Ag4In4Te3Se5 (P1)

Ag4In4Te3Se5 was derived from AgInSe2 (Pna21) by replacing 37.5% of the Se by Te in an ordered pattern.

How was it computed?
VASP relaxed the cell in HSE06, with PBE PAW potentials (Se, Ag, In_d, Te_GW), a 450 eV cutoff, Gaussian smearing of 0.02 eV, 25% exact exchange screened at 0.2 1/Å, and energies, forces and stresses corrected to twice the k-points along each axis by r2SCAN's change. A copy was also relaxed with r2SCAN (VASP).

Computing times, on virtual CPUs of a shared Intel Xeon server
Method | k-points | One run
HSE06 (VASP) | 2×2×2 | 5.6 min on 16 CPUs
r2SCAN (VASP) | 4×3×4 | 2.8 min on 12 CPUs
One run is the wall time to compute the 16-atom cell from scratch, at fixed geometry with those k-points, plus any analysis of its bands, orbitals and charges, which differs between methods. Semilocal runs correct the energies, forces and stresses of HSE06 (VASP) for a coarse k-mesh, and a single run's time leaves them out.

Spin-orbit coupling is left out of the properties listed below, though the crystal holds Te. The HSE06 k-mesh is coarse, which can put its gap about 0.1 eV off.

Where are the atoms?
The crystal is triclinic, P1 (No. 1), with a = 7.256 Å, b = 7.544 Å, c = 8.897 Å, α = 89.7°, β = 89.5°, γ = 90.0°. Its sites are Te (0.631, 0.070, 0.627), (0.130, 0.419, 0.131), (0.133, 0.421, 0.620); Se (0.136, 0.928, 0.375), (0.636, 0.575, 0.882), (0.620, 0.085, 0.126), (0.121, 0.910, 0.874), (0.622, 0.593, 0.365); Ag (0.990, 0.074, 0.122), (0.491, 0.904, 0.887), (0.519, 0.425, 0.624), (0.988, 0.606, 0.374); In (0.017, 0.067, 0.626), (0.497, 0.918, 0.365), (0.516, 0.419, 0.126), (0.997, 0.585, 0.876).

What is known of its stability?
At 0 K, the machine-learned potential PET-OMat-S finds no imaginary vibration at the zone centre. Its HSE06 energy of mixing from AgInSe2 and AgInTe2 in the Pna21 structure is +10 meV/atom.

What does the calculation predict?
Method | Band gap (eV) | Formation energy (eV/atom) | Volume per atom (Å³)
HSE06 | 1.05 | −0.492 | 30.44
r2SCAN | 0.51 | −0.461 | 30.25

In HSE06 the valence edge is mainly Se p, Te p and Ag d. PBEsol in the program VASP disagrees on the band gap, giving 0.00 eV. Local-orbital PBEsol in the program SIESTA disagrees on the band gap, giving 0.15 eV.